Relaxed structures: Ag3Sb

The amount of Zn in Ag3Sb was varied, by putting it in place of one Ag atom (site 3 of 3) in cells of 32, 16 and 8 atoms. In each cell the atoms and the lattice relaxed.

Ag3Sb (Pmm2), relaxed in r2SCAN (VASP):
{"group": "Pmm2", "cell": {"a": 3.185, "b": 4.719, "c": 5.241}, "sites": [["Ag", "1b", 0, 0.5, 0.3512], ["Ag", "1c", 0.5, 0, 0.4991], ["Ag", "1d", 0.5, 0.5, 0.8205], ["Sb", "1a", 0, 0, 0.0093]]}

Ag3Sb (Pmm2), relaxed in PBEsol+D3(BJ) (GPAW):
{"group": "Pmm2", "cell": {"a": 3.09, "b": 4.636, "c": 5.009}, "sites": [["Ag", "1b", 0, 0.5, 0.3478], ["Ag", "1c", 0.5, 0, 0.499], ["Ag", "1d", 0.5, 0.5, 0.83], ["Sb", "1a", 0, 0, 0.0032]]}

Zn substituting for Ag (site 3 of 3) in Ag3Sb (Pmm2), 4.17% Zn, relaxed in r2SCAN (VASP):
{"group": "Imm2", "cell": {"a": 9.302, "b": 13.15, "c": 10.291}, "sites": [["Ag", "2a", 0, 0, 0.249], ["Ag", "2a", 0, 0, 0.7527], ["Ag", "2b", 0, 0.5, 0.2541], ["Ag", "4c", 0.2412, 0.5, 0.5862], ["Ag", "4c", 0.2499, 0.5, 0.0867], ["Ag", "4d", 0, 0.2453, 0.7538], ["Ag", "4d", 0, 0.2465, 0.2536], ["Ag", "8e", 0.2426, 0.3805, 0.8198], ["Ag", "8e", 0.2494, 0.3763, 0.3241], ["Ag", "8e", 0.2499, 0.2478, 0.5878], ["Sb", "4d", 0, 0.1237, 0.4948], ["Sb", "4d", 0, 0.1242, 0.0008], ["Sb", "4d", 0, 0.3705, 0.4972], ["Sb", "4d", 0, 0.3736, 0.0001], ["Zn", "2b", 0, 0.5, 0.751]]}

Zn substituting for Ag (site 3 of 3) in Ag3Sb (Pmm2), 4.17% Zn, relaxed in PBEsol (VASP):
{"group": "Imm2", "cell": {"a": 9.279, "b": 12.926, "c": 10.05}, "sites": [["Ag", "2a", 0, 0, 0.2509], ["Ag", "2a", 0, 0, 0.7523], ["Ag", "2b", 0, 0.5, 0.2538], ["Ag", "4c", 0.2436, 0.5, 0.5844], ["Ag", "4c", 0.2497, 0.5, 0.0835], ["Ag", "4d", 0, 0.2476, 0.2534], ["Ag", "4d", 0, 0.2477, 0.753], ["Ag", "8e", 0.2443, 0.3787, 0.8222], ["Ag", "8e", 0.2499, 0.3753, 0.3238], ["Ag", "8e", 0.2499, 0.2497, 0.5835], ["Sb", "4d", 0, 0.1238, 0.0016], ["Sb", "4d", 0, 0.1239, 0.4988], ["Sb", "4d", 0, 0.3725, 0.4989], ["Sb", "4d", 0, 0.3736, 0.0031], ["Zn", "2b", 0, 0.5, 0.7518]]}

Zn substituting for Ag (site 3 of 3) in Ag3Sb (Pmm2), 8.33% Zn, relaxed in r2SCAN (VASP):
{"group": "Fmm2", "cell": {"a": 9.176, "b": 13.13, "c": 10.459}, "sites": [["Ag", "4a", 0, 0, 0.8742], ["Ag", "8b", 0.25, 0.25, 0.0335], ["Ag", "8c", 0, 0.2424, 0.8694], ["Ag", "8d", 0.2415, 0, 0.5365], ["Ag", "16e", 0.2409, 0.118, 0.3051], ["Sb", "8c", 0, 0.1254, 0.1244], ["Sb", "8c", 0, 0.1267, 0.6322], ["Zn", "4a", 0, 0, 0.3734]]}

Zn substituting for Ag (site 3 of 3) in Ag3Sb (Pmm2), 8.33% Zn, relaxed in PBEsol (VASP):
{"group": "Fmm2", "cell": {"a": 9.181, "b": 12.866, "c": 10.196}, "sites": [["Ag", "4a", 0, 0, 0.8732], ["Ag", "8b", 0.25, 0.25, 0.0385], ["Ag", "8c", 0, 0.2451, 0.8712], ["Ag", "8d", 0.2436, 0, 0.5384], ["Ag", "16e", 0.2432, 0.1205, 0.3031], ["Sb", "8c", 0, 0.1249, 0.1231], ["Sb", "8c", 0, 0.1263, 0.629], ["Zn", "4a", 0, 0, 0.3741]]}

Zn substituting for Ag (site 3 of 3) in Ag3Sb (Pmm2), 16.7% Zn, relaxed in r2SCAN (VASP):
8
Lattice="-3.3494 4.5463 0 -3.3494 -4.5463 0 3.3494 0 5.1667" pbc="T T T"
Sb -6.647 0 0.049
Sb -3.401 0 0.049
Ag -3.349 -2.273 1.875
Ag -3.349 2.273 1.875
Zn -5.024 0 2.53
Ag -1.675 0 2.552
Ag -1.675 -2.373 4.216
Ag -1.675 2.373 4.216

Zn substituting for Ag (site 3 of 3) in Ag3Sb (Pmm2), 16.7% Zn, relaxed in PBEsol (VASP):
8
Lattice="-3.29 4.5383 0 -3.29 -4.5383 0 3.29 0 5.0404" pbc="T T T"
Sb -6.549 0 0.01
Sb -3.321 0 0.01
Ag -3.29 -2.269 1.813
Ag -3.29 2.269 1.813
Zn -4.935 0 2.488
Ag -1.645 0 2.487
Ag -1.645 -2.335 4.157
Ag -1.645 2.335 4.157

Zn substituting for Ag (site 3 of 3) in Ag3Sb (Pmm2), 16.7% Zn, relaxed in PBEsol+D3(BJ) (GPAW):
8
Lattice="-3.1969 4.5053 0 -3.1969 -4.5053 0 3.1969 0 4.9636" pbc="T T T"
Sb -6.362 0 0.009
Sb -3.229 0 0.009
Ag -3.197 -2.253 1.769
Ag -3.197 2.253 1.769
Zn -4.795 0 2.457
Ag -1.598 0 2.454
Ag -1.598 -2.315 4.106
Ag -1.598 2.315 4.106
